Relaxed structures: Mn3Co2Ni

Biaxial strain was applied to Mn3Co2Ni in the (001) plane. Positive strain is tensile. The atoms and the rest of the lattice relaxed, so that the only stress is the imposed one.

Mn3Co2Ni (P4/mmm), -1.6% biaxial strain in the (001) plane, spin-polarized, relaxed in PBE (VASP):
{"group": "P4/mmm", "cell": {"a": 2.837, "c": 8.767}, "sites": [["Co", "2h", 0.5, 0.5, 0.3365], ["Mn", "1b", 0, 0, 0.5], ["Mn", "2g", 0, 0, 0.1716], ["Ni", "1c", 0.5, 0.5, 0]]}

Mn3Co2Ni (P4/mmm), -0.8% biaxial strain in the (001) plane, spin-polarized, relaxed in PBE (VASP):
{"group": "P4/mmm", "cell": {"a": 2.86, "c": 8.691}, "sites": [["Co", "2h", 0.5, 0.5, 0.3363], ["Mn", "1b", 0, 0, 0.5], ["Mn", "2g", 0, 0, 0.1715], ["Ni", "1c", 0.5, 0.5, 0]]}

Mn3Co2Ni (P4/mmm), +0.8% biaxial strain in the (001) plane, spin-polarized, relaxed in PBE (VASP):
{"group": "P4/mmm", "cell": {"a": 2.906, "c": 8.552}, "sites": [["Co", "2h", 0.5, 0.5, 0.3359], ["Mn", "1b", 0, 0, 0.5], ["Mn", "2g", 0, 0, 0.1712], ["Ni", "1c", 0.5, 0.5, 0]]}

Mn3Co2Ni (P4/mmm), +1.6% biaxial strain in the (001) plane, spin-polarized, relaxed in PBE (VASP):
{"group": "P4/mmm", "cell": {"a": 2.929, "c": 8.488}, "sites": [["Co", "2h", 0.5, 0.5, 0.3357], ["Mn", "1b", 0, 0, 0.5], ["Mn", "2g", 0, 0, 0.171], ["Ni", "1c", 0.5, 0.5, 0]]}

Mn3Co2Ni (P4/mmm), +1.6% biaxial strain in the (001) plane, other dimensions held, spin-polarized, relaxed in PBE (VASP):
{"group": "P4/mmm", "cell": {"a": 2.929, "c": 8.619}, "sites": [["Co", "2h", 0.5, 0.5, 0.3361], ["Mn", "1b", 0, 0, 0.5], ["Mn", "2g", 0, 0, 0.1716], ["Ni", "1c", 0.5, 0.5, 0]]}
